Relaxed structures: Sc6As5Te

In Sc6As5Te, one Sc atom in 18 (site 2 of 2) was replaced by Ga, Y or W. All runs used one cell of 36 atoms, in which the atoms and the lattice relaxed.

Ga substituting for Sc (site 2 of 2) in Sc6As5Te (C2/m), 1 in 18, relaxed in r2SCAN:
36
Lattice="1.1263 -5.8839 6.399 1.1296 5.8968 6.4103 -9.0888 0.0036 6.4101" pbc="T T T"
Sc -2.152 -0.013 1.547
Sc -0.13 0.015 4.835
Sc 0.064 -3.825 4.873
Sc 0.059 3.81 4.857
As -5.678 -1.909 6.41
As 1.117 -1.88 6.394
As -2.279 0 6.405
As -5.661 1.913 6.402
As 1.126 5.872 6.413
Sc -1.21 -2.059 7.947
Sc -1.204 2.066 7.941
Sc -4.609 -3.819 7.952
Sc -4.435 0.004 7.962
Sc -4.606 3.817 7.953
As -6.819 -3.911 9.617
As -0.027 -3.918 9.608
As -3.419 -1.957 9.605
Te -6.836 0.037 9.583
Te -0.006 0.003 9.608
As -3.408 1.973 9.615
As -6.804 3.922 9.628
As -0.012 3.915 9.613
Te -3.415 5.89 9.614
Sc -5.801 -5.873 11.278
Sc -2.23 -3.814 11.267
Sc -5.629 -2.045 11.267
Sc -2.397 0.004 11.26
Sc -5.624 2.065 11.277
Sc -2.22 3.831 11.275
As -1.149 -1.897 12.813
As -4.549 0.006 12.82
As -7.957 1.909 12.821
As -1.144 1.913 12.816
Ga -6.941 -3.713 14.33
Sc -6.703 0.01 14.378
Sc -6.886 3.837 14.361

Ga substituting for Sc (site 2 of 2) in Sc6As5Te (C2/m), 1 in 18, relaxed in PBEsol:
36
Lattice="1.1148 -5.8138 6.3226 1.1157 5.8218 6.3297 -8.9696 0.0033 6.3286" pbc="T T T"
Sc -2.134 -0.017 1.538
Sc 0.059 -3.787 4.813
Sc -0.128 0.01 4.77
Sc 0.056 3.772 4.809
As -5.604 -1.879 6.33
As 1.107 -1.844 6.314
As -2.251 0.001 6.325
As -5.611 1.878 6.333
As -8.957 -0.004 6.352
Sc -1.196 -2.028 7.847
Sc -1.184 2.03 7.843
Sc -4.54 -3.78 7.852
Sc -4.376 -0.003 7.875
Sc -4.535 3.774 7.851
Te -6.759 0.056 9.446
As -6.724 -3.862 9.504
As -0.003 -3.868 9.481
As -3.371 -1.94 9.488
Te -0.001 -0.004 9.491
As -3.363 1.946 9.495
As -6.724 3.846 9.496
As -0.009 3.86 9.495
Te -3.369 5.816 9.496
Sc -2.2 -3.774 11.131
Sc -5.553 -2.01 11.124
Sc -2.356 0.002 11.112
Sc -5.544 2.024 11.149
Sc -2.195 3.784 11.138
As -1.128 -1.873 12.654
As -4.485 -0.003 12.663
As -7.851 1.873 12.66
As -1.123 1.876 12.659
Ga -6.852 -3.656 14.116
Sc -6.612 0.014 14.211
Sc -6.788 3.78 14.185
Sc -4.602 0.008 17.452

Y substituting for Sc (site 2 of 2) in Sc6As5Te (C2/m), 1 in 18, relaxed in r2SCAN:
36
Lattice="1.1304 -5.897 6.4218 1.1305 5.8959 6.4207 -9.103 -0.0006 6.4257" pbc="T T T"
Sc -2.171 -0.01 1.547
Te -4.55 0.002 3.215
Sc 0.049 -3.816 4.864
Sc -0.147 0.017 4.852
Sc 0.045 3.812 4.873
As -5.689 -1.906 6.43
As 1.101 -1.857 6.378
As -2.285 -0.001 6.423
As -5.629 1.902 6.407
As 1.128 1.906 6.418
Sc -4.619 -3.826 7.967
Sc -1.221 -2.063 7.957
Sc -4.428 -0.005 7.985
Sc -1.209 2.07 7.965
Sc -4.601 3.835 7.973
As -6.83 -3.923 9.637
As -3.417 -1.974 9.634
Te -0.012 -0.001 9.628
As -3.418 1.972 9.637
As -0.017 3.925 9.624
As -0.074 -3.925 9.655
Te -6.797 -0.061 9.687
As -6.8 3.971 9.675
Sc -2.226 -3.825 11.306
Sc -5.61 -2.091 11.312
Sc -2.405 0.001 11.289
Sc -5.628 2.077 11.307
Sc -2.226 3.823 11.3
As -1.152 -1.908 12.844
As -4.556 0 12.849
As 2.229 -0.05 12.801
As -1.153 1.907 12.84
Y -6.89 -3.848 14.403
Sc -6.715 0.01 14.399
Sc -6.904 3.819 14.385
Sc -4.675 0.009 17.722

Y substituting for Sc (site 2 of 2) in Sc6As5Te (C2/m), 1 in 18, relaxed in PBEsol:
36
Lattice="1.1172 -5.8243 6.3461 1.1173 5.8234 6.3453 -8.9929 -0.0005 6.3495" pbc="T T T"
Sc -2.148 -0.009 1.535
Te -4.495 0.004 3.177
Sc 0.047 -3.776 4.811
Sc -0.143 0.021 4.781
Sc 0.04 3.766 4.812
As 1.089 -1.824 6.303
As -2.257 0.001 6.346
As -5.558 1.869 6.335
As 1.115 1.874 6.342
As -5.62 -1.874 6.354
Sc -4.559 -3.785 7.87
Sc -1.201 -2.03 7.858
Sc -4.379 -0.006 7.901
Sc -1.191 2.038 7.867
Sc -4.543 3.794 7.878
As -6.747 -3.87 9.523
As -0.077 -3.873 9.538
As -3.375 -1.954 9.521
Te -0.011 -0.001 9.515
As -3.376 1.951 9.523
As -0.016 3.873 9.511
Te -6.713 -0.065 9.577
As -6.716 3.923 9.562
Sc -2.371 0.001 11.147
Sc -5.728 -5.809 11.164
Sc -2.202 -3.784 11.176
Sc -5.543 -2.063 11.188
Sc -5.565 2.045 11.175
Sc -2.201 3.783 11.169
As 2.201 -0.05 12.647
As -1.138 -1.877 12.691
As -4.501 0.001 12.698
As -1.138 1.876 12.688
Y -6.803 -3.806 14.232
Sc -6.637 0.009 14.239
Sc -6.817 3.781 14.212

W substituting for Sc (site 2 of 2) in Sc6As5Te (C2/m), 1 in 18, relaxed in r2SCAN:
36
Lattice="1.1352 -5.8715 6.3816 1.1129 5.8454 6.3616 -9.01 0.0063 6.3687" pbc="T T T"
Sc -2.087 0.03 1.566
As -1.024 1.967 3.144
Sc 0.069 3.813 4.833
Sc 0.112 -3.819 4.914
Sc -3.299 -2.056 4.852
Sc -0.081 -0.064 4.869
As -5.631 -1.904 6.373
As 1.114 -1.861 6.353
As -2.264 0.007 6.366
As -8.95 0.067 6.44
As -5.714 1.864 6.394
As 1.119 1.889 6.367
Sc -4.554 -3.812 7.925
Sc -1.118 -2.087 7.912
Sc -4.381 -0.033 7.935
Sc -1.194 2.05 7.898
Sc -4.631 3.769 7.885
Te -6.837 0.114 9.446
As -6.807 3.819 9.498
Te -3.388 5.831 9.542
As -6.75 -3.913 9.568
As -3.382 -1.976 9.569
Te 0.001 -0.004 9.575
As -3.392 1.947 9.556
As -0.006 3.873 9.552
Sc -2.176 -3.805 11.198
Sc -2.376 -0.027 11.204
Sc -5.584 2.012 11.216
Sc -5.62 -2.079 11.254
As -4.515 -0.022 12.743
As -1.126 -1.909 12.753
As -1.127 1.867 12.753
W -6.868 -3.651 14.127
Sc -6.658 -0.073 14.29
Sc -6.816 3.756 14.291
Sc -4.655 -0.039 17.546

W substituting for Sc (site 2 of 2) in Sc6As5Te (C2/m), 1 in 18, relaxed in PBEsol:
36
Lattice="1.1226 -5.7996 6.3097 1.1014 5.7742 6.2901 -8.903 0.0057 6.2952" pbc="T T T"
Sc -2.069 0.029 1.558
As -1.004 1.951 3.113
Sc 0.101 -3.777 4.849
Sc -3.266 -2.029 4.8
Sc -0.085 -0.057 4.802
Sc 0.068 3.785 4.803
As -5.565 -1.87 6.302
As 1.102 -1.83 6.276
As -2.235 0.003 6.298
As -5.645 1.831 6.312
As 1.105 1.853 6.296
As -8.838 0.065 6.372
Sc -4.495 -3.773 7.828
Sc -1.114 -2.053 7.82
Sc -1.177 2.017 7.81
Sc -4.569 3.728 7.79
Sc -4.329 -0.035 7.856
Te -6.766 0.126 9.326
As -3.353 1.927 9.447
As -6.727 3.763 9.393
As -0.003 3.822 9.447
Te -3.345 5.758 9.433
As -6.667 -3.866 9.46
As -3.337 -1.959 9.461
Te 0.005 -0.007 9.468
Sc -2.149 -3.768 11.08
Sc -5.546 -2.04 11.108
Sc -2.342 -0.024 11.068
Sc -5.511 1.979 11.098
As -1.112 -1.875 12.615
As -4.458 -0.026 12.598
As -1.109 1.835 12.609
W -6.782 -3.608 13.964
Sc -6.578 -0.062 14.135
Sc -6.728 3.705 14.128
Sc -4.593 -0.052 17.33
